Relaxed structures: Co2P2O7

In Co2P2O7, every Co atom was replaced by Cr, Mn or Ni. Each began in the structure of Co2P2O7, and the atoms and the lattice relaxed within its symmetry.

Co2P2O7 (C2/m), spin-polarized, relaxed in r2SCAN (VASP):
{"group": "C2/m", "cell": {"a": 6.506, "b": 8.333, "c": 4.471, "beta": 103.05}, "sites": [["Co", "4g", 0, 0.1851, 0], ["O", "2d", 0, 0.5, 0.5], ["O", "4i", 0.1225, 0, 0.2901], ["O", "8j", 0.2251, 0.3479, 0.2193], ["P", "4i", 0.2162, 0.5, 0.4039]]}

Cr2P2O7 (C2/m), spin-polarized, relaxed in r2SCAN (VASP):
{"group": "C2/m", "cell": {"a": 7.016, "b": 8.429, "c": 4.569, "beta": 108.3}, "sites": [["Cr", "4g", 0, 0.189, 0], ["O", "2d", 0, 0.5, 0.5], ["O", "4i", 0.1314, 0, 0.2799], ["O", "8j", 0.2027, 0.3506, 0.2303], ["P", "4i", 0.1989, 0.5, 0.4104]]}

Cr2P2O7 (C2/m), spin-polarized, relaxed in PBEsol (VASP):
{"group": "C2/m", "cell": {"a": 7.111, "b": 8.372, "c": 4.596, "beta": 109.51}, "sites": [["Cr", "4h", 0, 0.188, 0.5], ["O", "2b", 0, 0.5, 0], ["O", "4i", 0.1303, 0, 0.7767], ["O", "8j", 0.1988, 0.3483, 0.7299], ["P", "4i", 0.1961, 0.5, 0.9099]]}

Mn2P2O7 (C2/m), spin-polarized, relaxed in r2SCAN (VASP):
{"group": "C2/m", "cell": {"a": 6.621, "b": 8.568, "c": 4.541, "beta": 102.66}, "sites": [["Mn", "4g", 0, 0.1912, 0], ["O", "2d", 0, 0.5, 0.5], ["O", "4i", 0.1264, 0, 0.2922], ["O", "8j", 0.2257, 0.3526, 0.2251], ["P", "4i", 0.2166, 0.5, 0.4087]]}

Ni2P2O7 (C2/m), spin-polarized, relaxed in r2SCAN (VASP):
{"group": "C2/m", "cell": {"a": 6.406, "b": 8.222, "c": 4.457, "beta": 102.76}, "sites": [["Ni", "4g", 0, 0.1863, 0], ["O", "2d", 0, 0.5, 0.5], ["O", "4i", 0.12, 0, 0.2823], ["O", "8j", 0.23, 0.3455, 0.2233], ["P", "4i", 0.2208, 0.5, 0.408]]}

Ni2P2O7 (C2/m), spin-polarized, relaxed in PBEsol (VASP):
{"group": "C2/m", "cell": {"a": 6.366, "b": 8.211, "c": 4.453, "beta": 102.4}, "sites": [["Ni", "4g", 0, 0.1859, 0], ["O", "2d", 0, 0.5, 0.5], ["O", "4i", 0.117, 0, 0.2796], ["O", "8j", 0.2323, 0.3434, 0.2221], ["P", "4i", 0.2234, 0.5, 0.407]]}

Mn2P2O7 (C2/m), held on the lattice of Co2P2O7, spin-polarized, relaxed in r2SCAN (VASP):
{"group": "C2/m", "cell": {"a": 6.506, "b": 8.334, "c": 4.471, "beta": 103.05}, "sites": [["Mn", "4g", 0, 0.1942, 0], ["O", "2d", 0, 0.5, 0.5], ["O", "4i", 0.1224, 0, 0.2855], ["O", "8j", 0.2304, 0.3493, 0.2271], ["P", "4i", 0.2198, 0.5, 0.4112]]}

Mn2P2O7 (C2/m), held on the lattice of Co2P2O7, spin-polarized, relaxed in PBEsol (VASP):
{"group": "C2/m", "cell": {"a": 6.448, "b": 8.118, "c": 4.556, "beta": 102.57}, "sites": [["Mn", "4g", 0, 0.1969, 0], ["O", "2d", 0, 0.5, 0.5], ["O", "4i", 0.1196, 0, 0.2833], ["O", "8j", 0.2355, 0.3446, 0.2316], ["P", "4i", 0.2243, 0.5, 0.415]]}
